Relaxed structures: SiGe

One point defect at a time was put into SiGe: Si vacancy; Ge-on-Si antisite; Ge interstitial. The perfect cell has 32 atoms. Its lattice was held, and the atoms relaxed.

A neutral Si vacancy in SiGe (Iba2), 32-atom cell, relaxed in PBEsol (GPAW):
31
Lattice="-6.769 -6.7705 0 -6.769 6.7705 0 6.769 0 -6.7708" pbc="T T T"
Ge -4.351 2.641 -6.011
Ge -0.979 -6.03 -5.807
Ge -2.278 -2.634 -5.848
Ge -1.015 0.711 -5.768
Ge -2.351 4.13 -5.783
Ge -5.737 -0.737 -5.715
Ge 1.023 -0.705 -5.748
Ge 2.389 2.722 -5.745
Si 1.039 -2.797 -4.489
Si -1.008 -4.056 -4.374
Si -2.391 -0.675 -4.389
Si -4.317 0.723 -4.425
Si 2.453 0.688 -4.392
Si -0.981 2.704 -4.398
Si -2.362 6.14 -4.428
Si -5.785 -2.744 -4.253
Ge -2.547 -4.082 -2.411
Ge -0.927 -0.687 -2.436
Ge -7.813 -0.64 -2.402
Ge -5.691 0.678 -2.376
Ge 1.034 0.957 -2.414
Ge -4.365 4.132 -2.422
Ge -2.271 2.693 -2.329
Ge -5.038 -3.15 -1.83
Si -7.537 -2.645 -1.06
Si -7.793 4.038 -1.062
Si -4.366 -0.806 -0.978
Si -11.195 -0.575 -1.035
Si -2.395 0.595 -1.018
Si -9.201 0.717 -0.966
Si -5.766 2.738 -1.022

A neutral Ge-on-Si antisite in SiGe (Iba2), 32-atom cell, relaxed in PBEsol (GPAW):
32
Lattice="-6.769 -6.7705 0 -6.769 6.7705 0 6.769 0 -6.7708" pbc="T T T"
Ge -1.014 -6.047 -5.77
Ge -2.383 -2.662 -5.765
Ge -5.756 -0.718 -5.774
Ge 1.004 -0.74 -5.784
Ge -1.021 0.717 -5.762
Ge 2.364 2.659 -5.767
Ge -2.35 4.107 -5.758
Ge -4.366 2.66 -5.738
Si -0.982 -4.044 -4.392
Si -5.784 -2.717 -4.387
Si 0.988 -2.727 -4.384
Si -2.41 -0.672 -4.373
Si 2.396 0.646 -4.407
Si -4.372 0.654 -4.373
Si -0.973 2.717 -4.37
Si -2.397 6.112 -4.388
Ge -2.368 -4.111 -2.393
Ge -4.356 -2.621 -2.424
Ge -7.796 -0.704 -2.383
Ge -1.017 -0.735 -2.385
Ge -5.759 0.723 -2.378
Ge 1.015 0.692 -2.414
Ge -2.376 2.66 -2.386
Ge -4.401 4.107 -2.382
Ge -5.776 -4.038 -1.006
Si -7.792 -2.697 -1.003
Si -11.14 -0.663 -1
Si -4.363 -0.656 -0.999
Si -9.182 0.673 -0.991
Si -2.392 0.663 -1.001
Si -5.786 2.722 -0.996
Si -7.757 4.039 -0.999

A neutral Ge interstitial in SiGe (Iba2), 32-atom cell, relaxed in PBEsol (GPAW):
33
Lattice="-6.769 -6.7705 0 -6.769 6.7705 0 6.769 0 -6.7708" pbc="T T T"
Ge -4.198 2.516 -5.935
Ge -1.082 -6.078 -5.772
Ge -2.551 -2.484 -5.833
Ge -5.864 -0.802 -5.783
Ge -2.316 4.103 -5.79
Ge 1.052 -0.598 -5.716
Ge -1.056 0.678 -5.614
Ge 2.416 2.655 -5.648
Si -0.672 -3.807 -5.112
Si 1.296 -2.692 -4.606
Si -4.456 0.639 -4.403
Si -5.814 -2.723 -4.309
Si -0.983 2.72 -4.325
Si -2.429 6.088 -4.33
Si -2.493 -0.691 -4.248
Si 2.458 0.732 -4.197
Ge -7.617 2.779 -2.743
Ge -3.144 -4.577 -2.517
Ge -5.853 0.799 -2.418
Ge -4.355 4.115 -2.432
Ge -4.48 -2.51 -2.301
Ge -1.064 -0.73 -2.32
Ge -7.891 -0.625 -2.295
Ge 0.939 0.71 -2.297
Ge -2.304 2.728 -2.308
Si -4.435 -0.512 -0.951
Si -2.437 0.706 -0.986
Si -5.829 -4.012 -0.945
Si -7.741 -2.601 -0.907
Si -11.177 -0.743 -0.93
Si -5.635 2.753 -0.911
Si -9.312 0.661 -0.766
Si -7.427 4.251 -0.771
